Relaxed structures: Cd2PbSiAs4

In Cd2PbSiAs4, every As atom was replaced by P, Sb or Bi. Each began in the structure of Cd2PbSiAs4, and the atoms and the lattice relaxed within its symmetry.

Cd2PbSiP4 (I-42m), relaxed in PBEsol (VASP):
{"group": "I-42m", "cell": {"a": 5.687, "c": 11.686}, "sites": [["Cd", "4d", 0, 0.5, 0.25], ["P", "8i", 0.2197, 0.2197, 0.6207], ["Pb", "2a", 0, 0, 0], ["Si", "2b", 0, 0, 0.5]]}

Cd2PbSiSb4 (I-42m), relaxed in PBEsol (VASP):
{"group": "I-42m", "cell": {"a": 6.41, "c": 12.759}, "sites": [["Cd", "4d", 0, 0.5, 0.25], ["Pb", "2a", 0, 0, 0], ["Sb", "8i", 0.2255, 0.2255, 0.6261], ["Si", "2b", 0, 0, 0.5]]}

Cd2PbSiBi4 (I-42m), relaxed in PBEsol (VASP):
{"group": "I-42m", "cell": {"a": 6.612, "c": 13.148}, "sites": [["Bi", "8i", 0.2266, 0.2266, 0.6264], ["Cd", "4d", 0, 0.5, 0.25], ["Pb", "2a", 0, 0, 0], ["Si", "2b", 0, 0, 0.5]]}

Cd2PbSiP4 (I-42m), held on the lattice of Cd2PbSiAs4, relaxed in r2SCAN (VASP):
{"group": "I-42m", "cell": {"a": 5.948, "c": 12.172}, "sites": [["Cd", "4d", 0, 0.5, 0.25], ["P", "8i", 0.2161, 0.2161, 0.6188], ["Pb", "2a", 0, 0, 0], ["Si", "2b", 0, 0, 0.5]]}

Cd2PbSiP4 (I-42m), held on the lattice of Cd2PbSiAs4, relaxed in PBEsol (VASP):
{"group": "I-42m", "cell": {"a": 5.938, "c": 12.058}, "sites": [["Cd", "4d", 0, 0.5, 0.25], ["P", "8i", 0.217, 0.217, 0.6202], ["Pb", "2a", 0, 0, 0], ["Si", "2b", 0, 0, 0.5]]}
